Relaxed structures: Au2P3

Hydrostatic pressure was applied to Au2P3. The atoms and the lattice relaxed at each pressure.

Au2P3 (C2/m), relaxed in PBE (VASP):
{"group": "C2/m", "cell": {"a": 5.921, "b": 14.559, "c": 4.758, "beta": 107.89}, "sites": [["Au", "4f", 0.25, 0.25, 0.5], ["Au", "4g", 0, 0.1089, 0], ["P", "4i", 0.1835, 0.5, 0.4712], ["P", "8j", 0.1718, 0.3784, 0.1799]]}

Au2P3 (C2/m), at 1.5 GPa, relaxed in PBE (VASP):
{"group": "C2/m", "cell": {"a": 5.89, "b": 14.522, "c": 4.72, "beta": 108.34}, "sites": [["Au", "4f", 0.25, 0.25, 0.5], ["Au", "4g", 0, 0.1085, 0], ["P", "4i", 0.1853, 0.5, 0.4758], ["P", "8j", 0.1725, 0.3789, 0.1813]]}

Au2P3 (C2/m), at 3 GPa, relaxed in PBE (VASP):
{"group": "C2/m", "cell": {"a": 5.862, "b": 14.486, "c": 4.686, "beta": 108.72}, "sites": [["Au", "4f", 0.25, 0.25, 0.5], ["Au", "4g", 0, 0.1084, 0], ["P", "4i", 0.1869, 0.5, 0.4801], ["P", "8j", 0.1731, 0.3792, 0.1826]]}

Au2P3 (C2/m), at 4.5 GPa, relaxed in PBE (VASP):
{"group": "C2/m", "cell": {"a": 5.838, "b": 14.453, "c": 4.654, "beta": 109.08}, "sites": [["Au", "4f", 0.25, 0.25, 0.5], ["Au", "4g", 0, 0.1083, 0], ["P", "4i", 0.1883, 0.5, 0.4838], ["P", "8j", 0.1736, 0.3796, 0.1837]]}

Au2P3 (C2/m), at 6 GPa, relaxed in PBE (VASP):
{"group": "C2/m", "cell": {"a": 5.816, "b": 14.423, "c": 4.624, "beta": 109.4}, "sites": [["Au", "4f", 0.25, 0.25, 0.5], ["Au", "4g", 0, 0.1081, 0], ["P", "4i", 0.1895, 0.5, 0.4873], ["P", "8j", 0.1741, 0.3799, 0.1847]]}
